Cubic Be2Hg from first principles

This crystal was built from Be2Ag (Fd-3m) by replacing Ag by Hg.

Method
We optimised the atoms and lattice with plane-wave PBE in GPAW, keeping the symmetry. For comparison we relaxed it with the machine-learned potential PET-MAD-S 1.6 and PBEsol (VASP).

Computing times, on virtual CPUs of a shared server
Method | k-points | One run
PBE (GPAW) | 10×10×10 | 82 s on 2 CPUs
PBEsol (VASP) | 10×10×10 | not given
LAK (VASP) | 10×10×10 | not given
PET-MAD-S 1.6 | n/a | under 1 s on 1 CPU
One run is the wall time to compute the 6-atom cell from scratch, at fixed geometry with those k-points, plus any analysis of its bands, orbitals and charges, which differs between methods.

A machine-learned potential finds that this structure, once disturbed, distorts and gains at least 10 meV per atom. The density of states is a broadened average over interpolated bands, and can be 20% or more from the value at the Fermi level itself.

Structure
The crystal is cubic (Fd-3m). Its primitive cell in fractional coordinates:
a, b, c = 4.783, 4.783, 4.783 Å; α, β, γ = 60°, 60°, 60°
Be 0.125 0.125 0.625
Be 0.125 0.625 0.125
Be 0.125 0.125 0.125
Be 0.625 0.125 0.125
Hg 0.75 0.75 0.75
Hg 0.5 0.5 0.5

Properties
Property | Method and value
Formation energy (eV/atom) | PBE gives 0.419, PET-MAD-S 1.6 gives 0.406, PBEsol gives 0.342
Volume per atom (Å³) | PBE gives 12.89, PET-MAD-S 1.6 gives 12.39, PBEsol gives 12.43
Bulk modulus (GPa) | PET-MAD-S 1.6 gives 98
Density of states at E_F (states/eV per atom) | PBE gives 0.23, PBEsol gives 0.22
Highest phonon at Γ (cm⁻¹) | PBE gives 495, PET-MAD-S 1.6 gives 587

It has no band gap in PBE, and the states at the Fermi level are mainly Hg s, Hg d and Be p.

Stability
At 0 K, PBE finds almost no stiffness against one strain. In PBE it is unstable against its elements.